Relaxed structures: CsPt2Se3

In CsPt2Se3, one Se atom in 12 was replaced by P or As. All runs used one cell of 24 atoms, in which the atoms and the lattice relaxed.

P substituting for Se in CsPt2Se3 (R-3m), 1 in 12, relaxed in LDA (VASP):
24
Lattice="3.7065 0.0259 -6.4101 3.698 0 6.4052 -0.0468 -13.601 -4.2431" pbc="T T T"
Se 3.64 -12.367 -8.447
Cs 3.701 -4.059 -6.407
Se 1.837 -12.378 -5.331
Se 5.437 -12.367 -5.334
Pt 1.852 -6.828 -5.339
Se 3.704 -8.036 -4.325
Pt 3.641 -13.585 -4.233
Se 1.794 -5.611 -3.239
Se 5.615 -5.514 -3.242
Pt 5.539 0.016 -3.198
Cs 3.575 -10.82 -2.064
Pt 0.011 -6.856 -2.14
Pt 3.687 -6.817 -2.129
Cs 3.687 -2.729 -2.129
Pt 5.487 -13.585 -1.037
Se 5.598 -8.036 -1.045
P 1.797 -7.699 -1.038
Pt 7.391 0.027 0.003
Se 3.703 -5.611 0.066
Pt 1.859 -6.856 1.06
Se 1.89 -1.214 1.098
Se 5.495 -1.198 1.098
Cs 3.659 -9.566 2.158
Se 3.692 -1.214 4.219

As substituting for Se in CsPt2Se3 (R-3m), 1 in 12, relaxed in LDA (VASP):
24
Lattice="3.7511 -0.0187 -6.4369 3.6989 0 6.4068 0.0529 -13.5814 -4.3017" pbc="T T T"
Se 3.792 -12.401 -8.533
Cs 3.769 -4.101 -6.447
Pt 3.75 -0.022 -6.436
Se 1.967 -12.385 -5.407
Se 5.586 -12.401 -5.424
Pt 1.919 -6.828 -5.379
Se 3.779 -8.017 -4.351
Se 1.839 -5.625 -3.271
Se 5.675 -5.472 -3.277
Pt 5.597 -0.033 -3.232
Cs 3.739 -10.853 -2.158
Pt 3.758 -6.8 -2.17
Cs 3.711 -2.75 -2.142
Se 5.658 -8.017 -1.097
As 1.819 -7.825 -1.05
Se 3.752 -5.625 0.043
Pt 3.723 -0.013 -0.011
Pt 1.912 -6.82 1.104
Se 1.909 -1.214 1.09
Se 5.536 -1.226 1.075
Cs 3.762 -9.562 2.099
Pt 5.57 -0.013 3.188
Pt 3.699 -6.82 4.199
Se 3.71 -1.214 4.209
